Relaxed structures: MnFe3Pd2Ni2

In MnFe3Pd2Ni2, every Ni atom was replaced by Co or Pt. Each began in the structure of MnFe3Pd2Ni2, and the atoms and the lattice relaxed within its symmetry.

MnFe3Pd2Pt2 (P4mm), held on the lattice of MnFe3Pd2Ni2, spin-polarized, relaxed in PBE (VASP):
{"group": "P4mm", "cell": {"a": 2.676, "c": 14.373}, "sites": [["Fe", "1a", 0, 0, 0.2513], ["Fe", "1a", 0, 0, 0.5017], ["Fe", "1a", 0, 0, 0.7487], ["Mn", "1a", 0, 0, 0.9981], ["Pd", "1b", 0.5, 0.5, 0.6259], ["Pd", "1b", 0.5, 0.5, 0.8713], ["Pt", "1b", 0.5, 0.5, 0.1263], ["Pt", "1b", 0.5, 0.5, 0.3767]]}
